Relaxed structures: MoAlB4

In MoAlB4, one B atom in 16 was replaced by C, F or S. All runs used one cell of 24 atoms, in which the atoms and the lattice relaxed.

MoAlB4 (Immm), relaxed in r2SCAN:
{"group": "Immm", "cell": {"a": 2.972, "b": 5.141, "c": 6.718}, "sites": [["Al", "2c", 0, 0, 0.5], ["B", "8l", 0, 0.3361, 0.2447], ["Mo", "2a", 0, 0, 0]]}

MoAlB4 (Immm), relaxed in HSE06:
{"group": "Immm", "cell": {"a": 2.965, "b": 5.135, "c": 6.674}, "sites": [["Al", "2c", 0, 0, 0.5], ["B", "8l", 0, 0.3364, 0.2451], ["Mo", "2a", 0, 0, 0]]}

C substituting for B in MoAlB4 (Immm), 1 in 16, relaxed in r2SCAN:
24
Lattice="-5.9067 0 0 -2.9534 5.0958 0.003 -2.9534 -0.0042 -6.8142" pbc="T T T"
Mo -8.86 5.058 -6.807
C -8.86 1.715 -5.204
B -5.907 1.713 -5.161
B -7.433 0.878 -5.076
B -4.38 0.878 -5.076
B -8.86 3.348 -5.108
B -5.907 3.387 -5.14
B -10.347 4.265 -5.069
B -7.373 4.265 -5.069
Al -5.907 0.014 -3.398
Mo -7.361 2.576 -3.366
Mo -4.453 2.576 -3.366
Al -5.907 5.041 -3.359
B -4.428 0.828 -1.734
B -1.479 0.828 -1.734
B -5.907 1.692 -1.662
B -2.953 1.697 -1.69
B -5.907 3.36 -1.657
B -2.953 3.375 -1.68
B -7.385 4.257 -1.721
B -4.428 4.257 -1.721
Al -4.387 2.562 -0.042
Al -1.52 2.562 -0.042
Mo -2.953 5.068 -0.035

C substituting for B in MoAlB4 (Immm), 1 in 16, relaxed in PBEsol:
24
Lattice="-5.8994 0 0 -2.9497 5.101 -0.001 -2.9497 0.001 -6.7485" pbc="T T T"
Mo -8.849 5.07 -6.745
C -8.849 1.721 -5.157
B -5.899 1.715 -5.111
B -8.849 3.352 -5.065
B -5.899 3.392 -5.093
B -7.426 0.88 -5.027
B -4.373 0.88 -5.027
B -10.333 4.27 -5.023
B -7.365 4.27 -5.023
Al -5.899 0.015 -3.367
Mo -7.36 2.574 -3.341
Mo -4.439 2.574 -3.341
Al -5.899 5.053 -3.333
B -4.422 0.833 -1.717
B -1.477 0.833 -1.717
B -2.95 1.702 -1.669
B -5.899 3.368 -1.65
B -2.95 3.383 -1.662
B -7.376 4.263 -1.709
B -4.423 4.263 -1.709
B -5.899 1.696 -1.649
Al -4.387 2.566 -0.041
Al -1.512 2.566 -0.041
Mo -8.849 5.085 -0.029

C substituting for B in MoAlB4 (Immm), 1 in 16, relaxed in HSE06:
24
Lattice="-5.8905 0 0 -2.9452 5.0862 0.0004 -2.9452 -0.0008 -6.7686" pbc="T T T"
Mo -8.836 5.05 -6.756
C -8.836 1.717 -5.158
B -5.89 1.714 -5.125
B -8.836 3.345 -5.066
B -5.89 3.384 -5.105
B -7.413 0.878 -5.045
B -4.368 0.878 -5.045
B -10.319 4.262 -5.039
B -7.352 4.262 -5.039
Al -5.89 0.013 -3.374
Mo -7.345 2.57 -3.351
Mo -4.436 2.57 -3.351
Al -5.89 5.03 -3.338
B -4.416 0.826 -1.722
B -1.475 0.826 -1.722
B -5.89 1.689 -1.663
B -2.945 1.695 -1.68
B -5.89 3.353 -1.652
B -2.945 3.369 -1.671
B -7.365 4.249 -1.709
B -4.416 4.249 -1.709
Al -4.379 2.559 -0.045
Al -1.512 2.559 -0.045
Mo -8.836 5.067 -0.039

F substituting for B in MoAlB4 (Immm), 1 in 16, relaxed in r2SCAN:
24
Lattice="-5.9795 0 0 -2.9897 5.2204 0.0831 -2.9897 -0.1101 -6.8029" pbc="T T T"
Mo -5.979 0.025 -6.66
Mo -5.979 4.877 -6.691
F -8.969 2.47 -6.045
B -5.979 1.667 -5.011
B -5.979 3.351 -4.991
B -7.437 0.734 -4.921
B -4.522 0.734 -4.921
B -10.461 4.284 -4.887
B -7.477 4.284 -4.887
B -8.969 3.438 -4.823
Al -2.99 0.049 -3.467
Al -5.979 0.002 -3.272
Mo -7.482 2.515 -3.342
Mo -4.477 2.515 -3.342
B -4.486 0.757 -1.664
B -1.493 0.757 -1.664
B -2.99 1.666 -1.706
B -5.979 3.373 -1.701
B -2.99 3.398 -1.695
B -5.979 1.652 -1.637
B -7.458 4.282 -1.618
B -4.501 4.282 -1.618
Al -4.305 2.495 -0.078
Al -1.674 2.495 -0.078

F substituting for B in MoAlB4 (Immm), 1 in 16, relaxed in PBEsol:
24
Lattice="-5.9818 0 0 -2.9909 5.2158 0.0625 -2.9909 -0.0845 -6.7223" pbc="T T T"
Mo -5.982 0.014 -6.611
Mo -5.982 4.913 -6.628
F -8.973 2.433 -5.942
B -5.982 1.674 -4.97
B -7.439 0.745 -4.884
B -4.524 0.745 -4.884
B -5.982 3.362 -4.948
B -10.465 4.288 -4.859
B -7.48 4.288 -4.859
B -8.973 3.443 -4.787
Al -2.991 0.067 -3.429
Mo -7.472 2.534 -3.298
Mo -4.491 2.534 -3.298
Al -5.982 0.011 -3.247
B -2.991 1.676 -1.689
B -5.982 3.392 -1.672
B -2.991 3.407 -1.681
B -4.49 0.774 -1.648
B -1.492 0.774 -1.648
B -5.982 1.669 -1.615
B -7.464 4.297 -1.618
B -4.5 4.297 -1.618
Al -4.306 2.511 -0.073
Al -1.676 2.511 -0.073

F substituting for B in MoAlB4 (Immm), 1 in 16, relaxed in HSE06:
24
Lattice="-5.9643 0 0 -2.9822 5.2128 0.0579 -2.9822 -0.0782 -6.739" pbc="T T T"
Mo -5.964 0.015 -6.628
Mo -5.964 4.925 -6.647
F -8.946 2.453 -5.964
B -5.964 1.683 -4.991
B -5.964 3.358 -4.969
B -7.415 0.744 -4.897
B -4.514 0.744 -4.897
B -10.431 4.291 -4.87
B -7.462 4.291 -4.87
B -8.946 3.433 -4.809
Al -2.982 0.084 -3.45
Al -5.964 0.01 -3.258
Mo -7.454 2.537 -3.306
Mo -4.475 2.537 -3.306
B -4.477 0.772 -1.652
B -1.487 0.772 -1.652
B -2.982 1.682 -1.691
B -5.964 3.385 -1.682
B -2.982 3.402 -1.676
B -5.964 1.671 -1.621
B -7.444 4.299 -1.626
B -4.485 4.299 -1.626
Al -4.295 2.508 -0.071
Al -1.669 2.508 -0.071

S substituting for B in MoAlB4 (Immm), 1 in 16, relaxed in r2SCAN:
24
Lattice="-5.9624 0 0 -2.9812 5.221 0.284 -2.9812 -0.3712 -7.2058" pbc="T T T"
Mo -5.962 -0.121 -6.88
S -8.944 1.813 -5.74
B -7.417 0.739 -5.159
B -4.508 0.739 -5.159
B -5.962 1.617 -5.175
B -5.962 3.317 -5.086
B -10.487 4.271 -5.046
B -7.401 4.271 -5.046
B -8.944 3.482 -4.89
Al -5.962 -0.089 -3.454
Mo -7.383 2.506 -3.359
Mo -4.542 2.506 -3.359
Al -5.962 4.991 -3.27
B -2.981 1.528 -1.815
B -2.981 3.272 -1.794
B -4.453 0.615 -1.744
B -1.51 0.615 -1.744
B -5.962 1.474 -1.673
B -5.962 3.181 -1.701
B -7.423 4.153 -1.67
B -4.502 4.153 -1.67
Al -4.341 2.407 -0.227
Al -1.621 2.407 -0.227
Mo -2.981 4.72 0.03

S substituting for B in MoAlB4 (Immm), 1 in 16, relaxed in PBEsol (doubtful: this method may have relaxed the cell to another structure than the given one):
24
Lattice="-5.9858 0 0 -2.9929 5.2239 0.0421 -2.9929 -0.0545 -6.8956" pbc="T T T"
Mo -5.986 -0.005 -6.844
S -8.979 1.815 -5.639
B -5.986 1.712 -5.138
B -5.986 3.418 -5.116
B -10.506 4.344 -5.065
B -7.451 4.344 -5.065
B -7.427 0.808 -4.996
B -4.545 0.808 -4.996
B -8.979 3.617 -4.924
Al -5.986 5.146 -3.358
Al -5.986 0.036 -3.319
Mo -7.405 2.606 -3.328
Mo -4.567 2.606 -3.328
B -2.993 1.697 -1.771
B -2.993 3.419 -1.812
B -7.48 4.346 -1.751
B -4.492 4.346 -1.751
B -4.489 0.81 -1.703
B -1.497 0.81 -1.703
B -5.986 1.694 -1.646
B -5.986 3.408 -1.643
Al -4.325 2.659 -0.178
Al -1.661 2.659 -0.178
Mo -2.993 4.985 -0.095

S substituting for B in MoAlB4 (Immm), 1 in 16, relaxed in HSE06:
24
Lattice="-5.942 0 0 -2.971 5.1993 0.2835 -2.971 -0.3702 -7.1843" pbc="T T T"
Mo -5.942 -0.125 -6.87
S -8.913 1.805 -5.687
B -7.395 0.736 -5.16
B -4.489 0.736 -5.16
B -5.942 1.605 -5.16
B -5.942 3.29 -5.075
B -10.455 4.25 -5.043
B -7.371 4.25 -5.043
B -8.913 3.472 -4.869
Al -5.942 -0.088 -3.449
Mo -7.349 2.499 -3.344
Mo -4.535 2.499 -3.344
Al -5.942 4.959 -3.263
B -2.971 1.533 -1.807
B -2.971 3.259 -1.784
B -4.435 0.613 -1.742
B -1.507 0.613 -1.742
B -5.942 1.464 -1.66
B -5.942 3.163 -1.693
B -7.397 4.137 -1.665
B -4.487 4.137 -1.665
Al -4.332 2.402 -0.214
Al -1.61 2.402 -0.214
Mo -2.971 4.706 0.027
